Relaxed structures: SnO

In a sheet of SnO, every Sn atom was replaced by Ni or Zn. Each began in the structure of SnO, and the atoms and the in-plane lattice relaxed within its symmetry.

A sheet of ZnO, unstable to distortion according to a learned potential, relaxed in PBEsol (VASP):
4
Lattice="3.9876 0 0 0 3.9876 0 0 0 15.2035" pbc="T T F"
O 0 0 7.602
Zn 1.994 0 7.602
Zn 0 1.994 7.602
O 1.994 1.994 7.602
